RuCu (Pmma)

RuCu was built from PtCu (Pmma) by replacing Pt by Ru.

r2SCAN: meta-GGA DFT (our DFT code), gave the structure
HSE06: hybrid DFT (our DFT code), relaxed for itself
PBEsol: plane-wave DFT (our DFT code), relaxed for itself
SevenNet-l3i5: machine-learned potential, relaxed for itself

Computing times, on virtual CPUs of a shared AMD EPYC server
Method | k-points | One run
r2SCAN (our DFT code) | 9×13×8 | 38 s on 1 CPU
r2SCAN (GPAW) | 9×13×8 | not given
PBEsol (our DFT code) | 9×13×8 | 24 s on 1 CPU
mBEEF (VASP) | 9×13×8 | not given
r2SCAN+rVV10 (our DFT code) | 9×13×8 | 23 s on 1 CPU
HSE06 (our DFT code) | 7×11×7 | 27 s on 4 CPUs
HSE12 (our DFT code) | 7×11×7 | 31 s on 4 CPUs
SevenNet-l3i5 | n/a | under 1 s on 1 CPU
One run is the wall time to compute the 4-atom cell from scratch, at fixed geometry with those k-points, plus any analysis of its bands, orbitals and charges, which differs between methods.

The Fermi velocity is from interpolated bands, which at times puts it 10 to 20% too low. HSE06 tends to make a metal's bands too wide and its moments too large, so a GGA is often nearer to measurement. The density of states is a broadened average over interpolated bands, and can be 20% or more from the value at the Fermi level itself.

The crystal is orthorhombic (Pmma). Its primitive cell in extended XYZ format, in Å:
4
Lattice="4.2103 0 0 0 2.6334 0 0 0 4.5971" pbc="T T T"
Cu 3.158 1.317 2.931
Cu 1.053 1.317 1.666
Ru 3.158 0 0.632
Ru 1.053 0 3.965

Property | r2SCAN | HSE06 | PBEsol | SevenNet-l3i5
Formation energy (eV/atom) | 0.279 | 0.330 | 0.293 | 0.351
Volume per atom (Å³) | 12.74 | 12.83 | 12.56 | 13.17
Bulk modulus (GPa) | n/a | 204 | 235 | n/a
Density of states at E_F (states/eV per atom) | 0.90 | 0.49 | 0.95 | n/a
Shear modulus (GPa) | n/a | 75 | 80 | n/a
Debye temperature from elasticity (K) | n/a | 379 | 389 | n/a
Highest phonon at Γ (cm⁻¹) | n/a | 261 | 272 | 262
Mean Fermi velocity (10⁵ m/s) | 3.1 | 5.0 | 3.0 | n/a

It has no band gap in r2SCAN, and the states at the Fermi level are mainly Ru d. It has none in HSE06 or HSE12 either. With 11×18×11 k-points in place of 9×13×8, r2SCAN gives a mean Fermi velocity of 3.4 × 10⁵ m/s.

At 0 K, PBEsol finds no imaginary vibration at the zone centre, though SevenNet-l3i5 finds it unstable against strain. In r2SCAN it is unstable against its elements.